Relaxed structures: ErPdSb

In ErPdSb, every Sb atom was replaced by As or Bi. Each began in the structure of ErPdSb, and the atoms and the lattice relaxed within its symmetry.

ErPdSb (F-43m), spin-polarized, relaxed in PBEsol (VASP):
{"group": "F-43m", "cell": {"a": 6.513}, "sites": [["Er", "4a", 0, 0, 0], ["Pd", "4c", 0.25, 0.25, 0.25], ["Sb", "4b", 0, 0, 0.5]]}

ErPdSb (F-43m), spin-polarized, relaxed in r2SCAN (VASP):
{"group": "F-43m", "cell": {"a": 6.547}, "sites": [["Er", "4a", 0, 0, 0], ["Pd", "4c", 0.25, 0.25, 0.25], ["Sb", "4b", 0, 0, 0.5]]}

ErPdSb (F-43m), spin-polarized, relaxed in MS-B86bl (VASP):
{"group": "F-43m", "cell": {"a": 6.539}, "sites": [["Er", "4a", 0, 0, 0], ["Pd", "4c", 0.25, 0.25, 0.25], ["Sb", "4b", 0, 0, 0.5]]}

ErPdAs (F-43m), spin-polarized, relaxed in r2SCAN (VASP):
{"group": "F-43m", "cell": {"a": 6.318}, "sites": [["As", "4b", 0, 0, 0.5], ["Er", "4a", 0, 0, 0], ["Pd", "4c", 0.25, 0.25, 0.25]]}

ErPdAs (F-43m), spin-polarized, relaxed in MS-B86bl (VASP):
{"group": "F-43m", "cell": {"a": 6.316}, "sites": [["As", "4b", 0, 0, 0.5], ["Er", "4a", 0, 0, 0], ["Pd", "4c", 0.25, 0.25, 0.25]]}

ErPdBi (F-43m), spin-polarized, relaxed in PBEsol (VASP):
{"group": "F-43m", "cell": {"a": 6.644}, "sites": [["Bi", "4b", 0, 0, 0.5], ["Er", "4a", 0, 0, 0], ["Pd", "4c", 0.25, 0.25, 0.25]]}

ErPdBi (F-43m), spin-polarized, relaxed in r2SCAN (VASP):
{"group": "F-43m", "cell": {"a": 6.67}, "sites": [["Bi", "4b", 0, 0, 0.5], ["Er", "4a", 0, 0, 0], ["Pd", "4c", 0.25, 0.25, 0.25]]}

ErPdBi (F-43m), spin-polarized, relaxed in MS-B86bl (VASP):
{"group": "F-43m", "cell": {"a": 6.672}, "sites": [["Bi", "4b", 0, 0, 0.5], ["Er", "4a", 0, 0, 0], ["Pd", "4c", 0.25, 0.25, 0.25]]}

ErPdAs (F-43m), held on the lattice of ErPdSb, spin-polarized, relaxed in PBEsol (VASP):
{"group": "F-43m", "cell": {"a": 6.513}, "sites": [["As", "4b", 0, 0, 0.5], ["Er", "4a", 0, 0, 0], ["Pd", "4c", 0.25, 0.25, 0.25]]}

ErPdAs (F-43m), held on the lattice of ErPdSb, spin-polarized, relaxed in r2SCAN (VASP):
{"group": "F-43m", "cell": {"a": 6.547}, "sites": [["As", "4b", 0, 0, 0.5], ["Er", "4a", 0, 0, 0], ["Pd", "4c", 0.25, 0.25, 0.25]]}

ErPdAs (F-43m), held on the lattice of ErPdSb, spin-polarized, relaxed in MS-B86bl (VASP):
{"group": "F-43m", "cell": {"a": 6.54}, "sites": [["As", "4b", 0, 0, 0.5], ["Er", "4a", 0, 0, 0], ["Pd", "4c", 0.25, 0.25, 0.25]]}
